Computed properties of Ge5Si3C2 (R3m)

The starting structure is that of Si (Fd-3m), with 1/2 of the Si replaced by Ge and 1/5 of the Si replaced by C in one ordered arrangement.

The geometry is from PBEsol (Quantum ESPRESSO, 40 Ry cutoff) under symmetry constraints. Values from the machine-learned potential MACE-MPA-0 follow a separate relaxation.

Computing times, on virtual CPUs of a shared server
Method | k-points | One run
PBEsol (Quantum ESPRESSO) | 9×9×9 | 2.2 min on 8 CPUs
MACE-MPA-0 | n/a | under 1 s on 1 CPU
One run is the wall time to compute the 10-atom cell from scratch, at fixed geometry with those k-points, plus any analysis of its bands, orbitals and charges, which differs between methods.

The density of states is a broadened average over interpolated bands, and can be 20% or more from the value at the Fermi level itself. The formation energy's elemental references include diamond-cubic C.

Property | PBEsol | MACE-MPA-0
Formation energy (eV/atom) | 0.450 | 0.412
Volume per atom (Å³) | 17.25 | 17.69
Bulk modulus (GPa) | n/a | 78
Density of states at E_F (states/eV per atom) | 0.14 | n/a

It has no band gap in PBEsol.

At 0 K, MACE-MPA-0 finds no imaginary vibration in a supercell of 40 atoms. In PBEsol it is unstable against its elements.

{"space_group": "R3m (No. 160, hexagonal axes)", "abc_angstrom": [3.622, 3.622, 45.564], "angles": [90, 90, 120], "sites": [["C", "3a", 0, 0, 0.0966], ["C", "3a", 0, 0, 0.3532], ["Si", "3a", 0, 0, 0.9545], ["Si", "3a", 0, 0, 0.9036], ["Si", "3a", 0, 0, 0.6973], ["Ge", "3a", 0, 0, 0.3089], ["Ge", "3a", 0, 0, 0.5494], ["Ge", "3a", 0, 0, 0.14], ["Ge", "3a", 0, 0, 0.4965], ["Ge", "3a", 0, 0, 0.75]]}